Relaxed structures: Ba2TiSnO6

Biaxial strain was applied to Ba2TiSnO6 in the (001) plane. Positive strain is tensile. The atoms and the rest of the lattice relaxed, so that the only stress is the imposed one.

Ba2TiSnO6 (P4/mmm), -1.5% biaxial strain in the (001) plane, relaxed in PBEsol (VASP):
{"group": "P4/mmm", "cell": {"a": 4.006, "c": 8.182}, "sites": [["Ba", "2g", 0, 0, 0.2424], ["O", "2e", 0, 0.5, 0.5], ["O", "2f", 0, 0.5, 0], ["O", "2h", 0.5, 0.5, 0.2403], ["Sn", "1d", 0.5, 0.5, 0.5], ["Ti", "1c", 0.5, 0.5, 0]]}

Ba2TiSnO6 (P4/mmm), +1.5% biaxial strain in the (001) plane, relaxed in PBEsol (VASP):
{"group": "P4/mmm", "cell": {"a": 4.128, "c": 8.021}, "sites": [["Ba", "2g", 0, 0, 0.2423], ["O", "2e", 0, 0.5, 0.5], ["O", "2f", 0, 0.5, 0], ["O", "2h", 0.5, 0.5, 0.2405], ["Sn", "1d", 0.5, 0.5, 0.5], ["Ti", "1c", 0.5, 0.5, 0]]}

Ba2TiSnO6 (P4/mmm), +3% biaxial strain in the (001) plane, relaxed in PBEsol (VASP):
{"group": "P4/mmm", "cell": {"a": 4.189, "c": 7.953}, "sites": [["Ba", "2g", 0, 0, 0.2423], ["O", "2e", 0, 0.5, 0.5], ["O", "2f", 0, 0.5, 0], ["O", "2h", 0.5, 0.5, 0.2405], ["Sn", "1d", 0.5, 0.5, 0.5], ["Ti", "1c", 0.5, 0.5, 0]]}

Ba2TiSnO6 (P4/mmm), +3% biaxial strain in the (001) plane, other dimensions held, relaxed in PBEsol (VASP):
{"group": "P4/mmm", "cell": {"a": 4.189, "c": 8.098}, "sites": [["Ba", "2g", 0, 0, 0.2417], ["O", "2e", 0, 0.5, 0.5], ["O", "2f", 0, 0.5, 0], ["O", "2h", 0.5, 0.5, 0.24], ["Sn", "1d", 0.5, 0.5, 0.5], ["Ti", "1c", 0.5, 0.5, 0]]}
